Crystal record: AuCuIn8 (C222)

The starting structure is that of AuSn4 (Aea2), with Sn replaced by In and half of the Au replaced by Cu in one ordered arrangement.

GPAW relaxed the cell in PBEsol, with GPAW's PBE PAW data sets, plane waves to 550 eV, Gaussian smearing of 0.1 eV. A copy was also relaxed with the machine-learned potential PET-OMat-S.

Computing times, on virtual CPUs of a shared server
Method | k-points | One run
PBEsol (GPAW) | 6×6×5 | 2.7 min on 6 CPUs
PET-OMat-S | n/a | under 1 s on 1 CPU
One run is the wall time to compute the 10-atom cell from scratch, at fixed geometry with those k-points, plus any analysis of its bands, orbitals and charges, which differs between methods.

The density of states is a broadened average over interpolated bands, and can be 20% or more from the value at the Fermi level itself.

The crystal is orthorhombic (C222). Its primitive cell in POSCAR format:
AuCuIn8
1.0
-3.765 -5.5673 0
6.7197 0.126 0
0 0 6.2954
Cu In Au
1 8 1
Direct
0.008 0.992 0
0.5639 0.8068 0.8271
0.1932 0.4361 0.1729
0.0476 0.2957 0.6877
0.7043 0.9524 0.3123
0.9684 0.6883 0.6877
0.3117 0.0316 0.3123
0.4522 0.1772 0.8271
0.8228 0.5478 0.1729
0.508 0.492 0.5

Property | Method and value
Formation energy (eV/atom) | PBEsol gives −0.064, PET-OMat-S gives −0.053
Volume per atom (Å³) | PBEsol gives 23.25, PET-OMat-S gives 25.14
Bulk modulus (GPa) | PET-OMat-S gives 41
Density of states at E_F (states/eV per atom) | PBEsol gives 0.37

It has no band gap in PBEsol, and the states at the Fermi level are mainly In p and In s. With 7×7×7 k-points in place of 6×6×5, PBEsol gives a density of states at E_F of 0.40 states/eV per atom.

At 0 K, PET-OMat-S finds no imaginary vibration in a supercell of 80 atoms.